Relaxed structures: RuIrCo

In RuIrCo, every Ir atom was replaced by Cu, Rh, Pd or Ag. Each began in the structure of RuIrCo, and the atoms and the lattice relaxed within its symmetry.

RuCuCo (P3m1), spin-polarized, relaxed in PBEsol (VASP):
{"group": "P3m1", "cell": {"a": 2.597, "c": 12.32}, "sites": [["Co", "1a", 0, 0, 0.5875], ["Co", "1a", 0, 0, 0.914], ["Cu", "1c", "2/3", "1/3", 0.4248], ["Cu", "1c", "2/3", "1/3", 0.7502], ["Ru", "1a", 0, 0, 0.2469], ["Ru", "1c", "2/3", "1/3", 0.0766]]}

RuRhCo (P3m1), spin-polarized, relaxed in PBEsol (VASP):
{"group": "P3m1", "cell": {"a": 2.651, "c": 12.401}, "sites": [["Co", "1a", 0, 0, 0.5867], ["Co", "1a", 0, 0, 0.9163], ["Rh", "1c", "2/3", "1/3", 0.4216], ["Rh", "1c", "2/3", "1/3", 0.7512], ["Ru", "1a", 0, 0, 0.2464], ["Ru", "1c", "2/3", "1/3", 0.0777]]}

RuAgCo (P3m1), held on the lattice of RuIrCo, spin-polarized, relaxed in PBEsol (VASP):
{"group": "P3m1", "cell": {"a": 2.665, "c": 12.43}, "sites": [["Ag", "1c", "2/3", "1/3", 0.421], ["Ag", "1c", "2/3", "1/3", 0.7552], ["Co", "1a", 0, 0, 0.5879], ["Co", "1a", 0, 0, 0.9238], ["Ru", "1a", 0, 0, 0.2365], ["Ru", "1c", "2/3", "1/3", 0.0756]]}
